Computed properties of PtNiAs (P4/nmm)

This crystal was modelled from RhNiAs (P4/nmm) by replacing Rh by Pt.

Structure relaxed by PBEsol in the program VASP. Relaxed separately: the machine-learned potential PET-OMat-S and LAK (VASP).

Computing times, on virtual CPUs of a shared server
Method | k-points | One run
PBEsol (VASP) | 10×10×6 | 64 s on 1 CPU
LAK (VASP) | 10×10×6 | 3.4 min on 2 CPUs
PET-OMat-S | n/a | under 1 s on 1 CPU
One run is the wall time to compute the 6-atom cell from scratch, at fixed geometry with those k-points, plus any analysis of its bands, orbitals and charges, which differs between methods.

A machine-learned potential finds that this structure, once disturbed, distorts and gains at least 86 meV per atom. The density of states is a broadened average over interpolated bands, and can be 20% or more from the value at the Fermi level itself. The properties listed below are for a state with no moment on Ni.

Formation energy (eV/atom): PBEsol gives −0.195, PET-OMat-S gives −0.168
Volume per atom (Å³): PBEsol gives 14.01, PET-OMat-S gives 14.47, LAK gives 14.80
Density of states at E_F (states/eV per atom): PBEsol gives 0.72, LAK gives 0.74

It has no band gap in PBEsol, and the states at the Fermi level are mainly Ni d and Pt d.

At 0 K, PET-OMat-S finds it unstable against strain.

The crystal is tetragonal (P4/nmm). Its primitive cell in JSON:
{"lattice_angstrom": [[3.7379, 0.0, 0.0], [0.0, 3.7379, 0.0], [0.0, 0.0, 6.0161]], "species": ["Ni", "Ni", "As", "As", "Pt", "Pt"], "fractional": [[0.5, 0.5, 0.0], [0.0, 0.0, 0.0], [0.5, 0.0, 0.249], [0.0, 0.5, 0.751], [0.5, 0.0, 0.6529], [0.0, 0.5, 0.3471]]}